Relaxed structures: CdSe

Films of CdSe with (100) faces were cut to different thicknesses. Each has the bulk's composition, and bare surfaces. The in-plane lattice was held at the bulk's, and all atoms relaxed.

CdSe (Pmmn), relaxed in HSE06 (our DFT code):
{"group": "Pmmn", "origin": 2, "cell": {"a": 4.366, "b": 13.421, "c": 6.492}, "sites": [["Cd", "2a", 0.25, 0.25, 0.0909], ["Cd", "4e", 0.25, 0.605, 0.4155], ["Se", "2b", 0.25, 0.75, 0.142], ["Se", "4e", 0.25, 0.0965, 0.35]]}

CdSe (Pmmn), relaxed in LDA (CP2K):
{"group": "Pmmn", "origin": 2, "cell": {"a": 4.277, "b": 13.248, "c": 6.389}, "sites": [["Cd", "2a", 0.25, 0.25, 0.0956], ["Cd", "4e", 0.25, 0.6071, 0.4137], ["Se", "2b", 0.25, 0.75, 0.1376], ["Se", "4e", 0.25, 0.0951, 0.349]]}

The (100) surface of CdSe (Pmmn), 4.3 Å film, relaxed in HSE06 (our DFT code):
12
Lattice="13.4213 0 0 0 6.4915 0 0 0 15.1596" pbc="T T F"
Se 4.526 2.274 6.281
Se 8.895 2.274 6.281
Se 0 0.884 6.437
Cd 6.711 1.157 7.132
Cd 2.085 2.136 7.313
Cd 11.337 2.136 7.313
Cd 4.626 4.356 7.846
Cd 8.795 4.356 7.846
Cd 0 5.335 8.028
Se 6.711 5.607 8.723
Se 2.185 4.218 8.879
Se 11.237 4.218 8.879

The (100) surface of CdSe (Pmmn), 4.3 Å film, relaxed in PBEsol (our DFT code):
12
Lattice="13.2681 0 0 0 6.4499 0 0 0 15.1596" pbc="T T F"
Se 4.479 2.257 6.285
Se 8.789 2.257 6.285
Se 0 0.879 6.404
Cd 6.634 1.144 7.17
Cd 2.052 2.125 7.318
Cd 11.216 2.125 7.318
Cd 4.582 4.325 7.841
Cd 8.686 4.325 7.841
Cd 0 5.306 7.989
Se 6.634 5.571 8.756
Se 2.155 4.192 8.874
Se 11.113 4.192 8.874

The (100) surface of CdSe (Pmmn), 4.3 Å film, relaxed in r2SCAN (our DFT code):
12
Lattice="13.4398 0 0 0 6.4437 0 0 0 15.1596" pbc="T T F"
Se 4.528 2.218 6.29
Se 8.912 2.218 6.29
Se 0 0.905 6.404
Cd 6.72 1.138 7.165
Cd 2.083 2.124 7.327
Cd 11.357 2.124 7.327
Cd 4.637 4.32 7.832
Cd 8.803 4.32 7.832
Cd 0 5.306 7.994
Se 6.72 5.539 8.756
Se 2.192 4.225 8.869
Se 11.248 4.225 8.869

The (100) surface of CdSe (Pmmn), 4.3 Å film, relaxed in LDA (CP2K):
12
Lattice="13.248 0 0 0 6.3891 0 0 0 15.1596" pbc="T T F"
Se 4.479 2.242 6.295
Se 8.769 2.242 6.295
Se 0 0.869 6.377
Cd 6.624 1.141 7.198
Cd 2.056 2.08 7.315
Cd 11.192 2.08 7.315
Cd 4.568 4.309 7.845
Cd 8.68 4.309 7.845
Cd 0 5.248 7.962
Se 6.624 5.52 8.783
Se 2.145 4.148 8.865
Se 11.103 4.148 8.865

The (100) surface of CdSe (Pmmn), 6.5 Å film, relaxed in HSE06 (our DFT code):
18
Lattice="13.4213 0 0 0 6.4915 0 0 0 17.3193" pbc="T T F"
Se 0 0.786 6.335
Se 4.627 2.534 6.334
Se 8.795 2.534 6.334
Cd 2.084 2.217 6.849
Cd 11.337 2.217 6.849
Cd 6.711 1.075 6.863
Cd 4.705 3.85 8.66
Cd 8.716 3.85 8.66
Se 2.01 4.181 8.66
Se 11.411 4.181 8.66
Se 6.711 5.648 8.66
Cd 0 5.955 8.66
Cd 6.711 1.075 10.457
Cd 2.084 2.217 10.471
Cd 11.337 2.217 10.471
Se 0 0.786 10.984
Se 4.627 2.534 10.985
Se 8.795 2.534 10.985

The (100) surface of CdSe (Pmmn), 6.5 Å film, relaxed in PBEsol (our DFT code):
18
Lattice="13.2681 0 0 0 6.4499 0 0 0 17.3193" pbc="T T F"
Se 0 0.762 6.338
Se 4.571 2.529 6.343
Se 8.697 2.529 6.343
Cd 6.634 1.088 6.925
Cd 2.054 2.186 6.904
Cd 11.214 2.186 6.904
Cd 4.659 3.81 8.66
Cd 8.609 3.81 8.66
Se 1.986 4.173 8.66
Se 11.282 4.173 8.66
Se 6.634 5.597 8.66
Cd 0 5.944 8.66
Cd 6.634 1.088 10.394
Cd 2.054 2.186 10.415
Cd 11.214 2.186 10.415
Se 0 0.762 10.981
Se 4.571 2.529 10.977
Se 8.697 2.529 10.977

The (100) surface of CdSe (Pmmn), 6.5 Å film, relaxed in r2SCAN (our DFT code):
18
Lattice="13.4398 0 0 0 6.4437 0 0 0 17.3193" pbc="T T F"
Se 0 0.791 6.326
Se 4.626 2.497 6.33
Se 8.814 2.497 6.33
Cd 6.72 1.065 6.88
Cd 2.085 2.203 6.876
Cd 11.354 2.203 6.876
Cd 4.717 3.798 8.66
Cd 8.722 3.798 8.66
Se 2.025 4.194 8.66
Se 11.415 4.194 8.66
Se 6.72 5.582 8.66
Cd 0 5.942 8.66
Cd 6.72 1.065 10.44
Cd 2.085 2.203 10.443
Cd 11.354 2.203 10.443
Se 0 0.791 10.994
Se 4.626 2.497 10.99
Se 8.814 2.497 10.99

The (100) surface of CdSe (Pmmn), 6.5 Å film, relaxed in LDA (CP2K):
18
Lattice="13.248 0 0 0 6.3891 0 0 0 17.3193" pbc="T T F"
Se 0 0.731 6.344
Se 4.56 2.519 6.355
Se 8.688 2.519 6.355
Cd 6.624 1.096 6.931
Cd 2.053 2.143 6.923
Cd 11.195 2.143 6.923
Cd 4.655 3.799 8.66
Cd 8.593 3.799 8.66
Se 1.988 4.134 8.66
Se 11.26 4.134 8.66
Se 6.624 5.553 8.66
Cd 0 5.873 8.66
Cd 6.624 1.096 10.388
Cd 2.053 2.143 10.396
Cd 11.195 2.143 10.396
Se 0 0.731 10.976
Se 4.56 2.519 10.965
Se 8.688 2.519 10.965

The (100) surface of CdSe (Pmmn), 8.6 Å film, relaxed in HSE06 (our DFT code):
24
Lattice="13.4213 0 0 0 6.4915 0 0 0 19.479" pbc="T T F"
Se 0 0.81 6.269
Se 4.605 2.419 6.289
Se 8.816 2.419 6.289
Cd 6.711 1.056 6.989
Cd 2.084 2.161 6.973
Cd 11.338 2.161 6.973
Cd 4.739 3.841 8.504
Cd 8.682 3.841 8.504
Cd 0 5.855 8.462
Se 2.034 4.157 8.723
Se 11.387 4.157 8.723
Se 6.711 5.615 8.74
Se 0 0.877 10.739
Se 4.677 2.335 10.756
Se 8.745 2.335 10.756
Cd 6.711 0.636 11.016
Cd 1.971 2.651 10.975
Cd 11.45 2.651 10.975
Cd 4.627 4.331 12.506
Cd 8.794 4.331 12.506
Cd 0 5.436 12.49
Se 2.106 4.072 13.19
Se 11.316 4.072 13.19
Se 6.711 5.681 13.209

The (100) surface of CdSe (Pmmn), 8.6 Å film, relaxed in PBEsol (our DFT code):
24
Lattice="13.2681 0 0 0 6.4499 0 0 0 19.479" pbc="T T F"
Se 0 0.803 6.277
Se 4.549 2.412 6.316
Se 8.719 2.412 6.316
Cd 2.053 2.137 7.041
Cd 11.216 2.137 7.041
Cd 6.634 1.084 7.076
Cd 4.698 3.812 8.52
Cd 8.57 3.812 8.52
Cd 0 5.832 8.46
Se 2.015 4.147 8.742
Se 11.253 4.147 8.742
Se 6.634 5.58 8.771
Se 0 0.87 10.708
Se 4.619 2.303 10.737
Se 8.649 2.303 10.737
Cd 6.634 0.618 11.019
Cd 1.936 2.638 10.959
Cd 11.332 2.638 10.959
Cd 4.581 4.313 12.438
Cd 8.687 4.313 12.438
Cd 0 5.366 12.403
Se 2.085 4.038 13.163
Se 11.183 4.038 13.163
Se 6.634 5.647 13.202

The (100) surface of CdSe (Pmmn), 8.6 Å film, relaxed in r2SCAN (our DFT code):
24
Lattice="13.4398 0 0 0 6.4437 0 0 0 19.479" pbc="T T F"
Se 0 0.83 6.246
Se 4.605 2.364 6.298
Se 8.835 2.364 6.298
Cd 6.72 1.039 7.031
Cd 2.084 2.146 7.01
Cd 11.356 2.146 7.01
Cd 0 5.835 8.439
Cd 4.756 3.779 8.513
Cd 8.684 3.779 8.513
Se 2.055 4.176 8.722
Se 11.385 4.176 8.722
Se 6.72 5.545 8.772
Se 0 0.899 10.707
Se 4.665 2.268 10.757
Se 8.775 2.268 10.757
Cd 6.72 0.609 11.04
Cd 1.964 2.665 10.966
Cd 11.476 2.665 10.966
Cd 0 5.405 12.448
Cd 4.636 4.298 12.469
Cd 8.804 4.298 12.469
Se 2.115 4.08 13.181
Se 11.325 4.08 13.181
Se 6.72 5.614 13.233

The (100) surface of CdSe (Pmmn), 8.6 Å film, relaxed in LDA (CP2K):
24
Lattice="13.248 0 0 0 6.3891 0 0 0 19.479" pbc="T T F"
Se 0 0.786 6.279
Se 4.541 2.401 6.334
Se 8.707 2.401 6.334
Cd 6.624 1.084 7.09
Cd 2.053 2.097 7.067
Cd 11.195 2.097 7.067
Cd 0 5.755 8.447
Cd 4.699 3.795 8.529
Cd 8.549 3.795 8.529
Se 2.02 4.108 8.752
Se 11.228 4.108 8.752
Se 6.624 5.544 8.796
Se 0 0.845 10.683
Se 4.604 2.281 10.727
Se 8.644 2.281 10.727
Cd 1.925 2.594 10.95
Cd 11.323 2.594 10.95
Cd 6.624 0.634 11.032
Cd 4.571 4.292 12.412
Cd 8.677 4.292 12.412
Cd 0 5.305 12.389
Se 2.083 3.988 13.145
Se 11.165 3.988 13.145
Se 6.624 5.603 13.2

The (100) surface of CdSe (Pmmn), 10.8 Å film, relaxed in HSE06 (our DFT code):
30
Lattice="13.4213 0 0 0 6.4915 0 0 0 21.6386" pbc="T T F"
Se 0 0.801 6.297
Se 4.609 2.466 6.304
Se 8.813 2.466 6.304
Cd 6.711 1.071 6.908
Cd 2.083 2.178 6.917
Cd 11.338 2.178 6.917
Cd 4.738 3.835 8.569
Cd 8.683 3.835 8.569
Se 2.041 4.217 8.624
Se 11.38 4.217 8.624
Se 6.711 5.611 8.636
Cd 0 5.931 8.563
Cd 6.711 0.634 10.819
Se 0 0.915 10.819
Se 4.673 2.359 10.819
Se 8.749 2.359 10.819
Cd 1.943 2.73 10.819
Cd 11.479 2.73 10.819
Se 2.041 4.217 13.015
Se 11.38 4.217 13.015
Se 6.711 5.611 13.003
Cd 4.738 3.835 13.07
Cd 8.683 3.835 13.07
Cd 0 5.931 13.076
Cd 6.711 1.071 14.731
Cd 2.083 2.178 14.721
Cd 11.338 2.178 14.721
Se 0 0.801 15.341
Se 4.609 2.466 15.335
Se 8.813 2.466 15.335

The (100) surface of CdSe (Pmmn), 10.8 Å film, relaxed in PBEsol (our DFT code):
30
Lattice="13.2681 0 0 0 6.4499 0 0 0 21.6386" pbc="T T F"
Se 0 0.78 6.325
Se 4.55 2.458 6.341
Se 8.718 2.458 6.341
Cd 6.634 1.092 6.996
Cd 2.051 2.147 7
Cd 11.217 2.147 7
Cd 4.696 3.8 8.598
Cd 8.572 3.8 8.598
Se 2.022 4.205 8.65
Se 11.246 4.205 8.65
Cd 0 5.904 8.585
Se 6.634 5.571 8.665
Cd 6.634 0.627 10.819
Se 0 0.904 10.819
Se 4.611 2.332 10.819
Se 8.657 2.332 10.819
Cd 1.903 2.72 10.819
Cd 11.365 2.72 10.819
Cd 4.696 3.8 13.041
Cd 8.572 3.8 13.041
Se 2.022 4.205 12.989
Se 11.246 4.205 12.989
Se 6.634 5.571 12.974
Cd 0 5.904 13.054
Cd 6.634 1.092 14.642
Cd 2.051 2.147 14.638
Cd 11.217 2.147 14.638
Se 0 0.78 15.313
Se 4.55 2.458 15.297
Se 8.718 2.458 15.297

The (100) surface of CdSe (Pmmn), 10.8 Å film, relaxed in r2SCAN (our DFT code):
30
Lattice="13.4398 0 0 0 6.4437 0 0 0 21.6386" pbc="T T F"
Se 0 0.815 6.291
Se 4.606 2.42 6.31
Se 8.834 2.42 6.31
Cd 6.72 1.059 6.933
Cd 2.084 2.166 6.959
Cd 11.356 2.166 6.959
Cd 4.752 3.771 8.582
Cd 8.688 3.771 8.582
Se 2.062 4.239 8.626
Se 11.378 4.239 8.626
Se 6.72 5.539 8.643
Cd 0 5.918 8.563
Cd 6.72 0.605 10.819
Se 0 0.939 10.819
Se 4.656 2.288 10.819
Se 8.783 2.288 10.819
Cd 1.933 2.756 10.819
Cd 11.507 2.756 10.819
Se 2.062 4.239 13.012
Se 11.378 4.239 13.012
Se 6.72 5.539 12.996
Cd 4.752 3.771 13.057
Cd 8.688 3.771 13.057
Cd 0 5.918 13.075
Cd 6.72 1.059 14.705
Cd 2.084 2.166 14.679
Cd 11.356 2.166 14.679
Se 0 0.815 15.348
Se 4.606 2.42 15.328
Se 8.834 2.42 15.328

The (100) surface of CdSe (Pmmn), 10.8 Å film, relaxed in LDA (CP2K):
30
Lattice="13.248 0 0 0 6.3891 0 0 0 21.6386" pbc="T T F"
Se 0 0.756 6.344
Se 4.539 2.453 6.372
Se 8.709 2.453 6.372
Cd 6.624 1.099 7.012
Cd 2.05 2.108 7.037
Cd 11.198 2.108 7.037
Cd 4.695 3.781 8.625
Cd 8.553 3.781 8.625
Cd 0 5.829 8.594
Se 2.026 4.165 8.67
Se 11.222 4.165 8.67
Se 6.624 5.532 8.681
Cd 6.624 0.64 10.819
Se 0 0.868 10.819
Se 4.592 2.308 10.819
Se 8.656 2.308 10.819
Cd 1.886 2.673 10.819
Cd 11.362 2.673 10.819
Cd 4.695 3.781 13.013
Cd 8.553 3.781 13.013
Se 2.026 4.165 12.968
Se 11.222 4.165 12.968
Se 6.624 5.532 12.958
Cd 0 5.829 13.045
Cd 6.624 1.099 14.627
Cd 2.05 2.108 14.602
Cd 11.198 2.108 14.602
Se 0 0.756 15.294
Se 4.539 2.453 15.267
Se 8.709 2.453 15.267
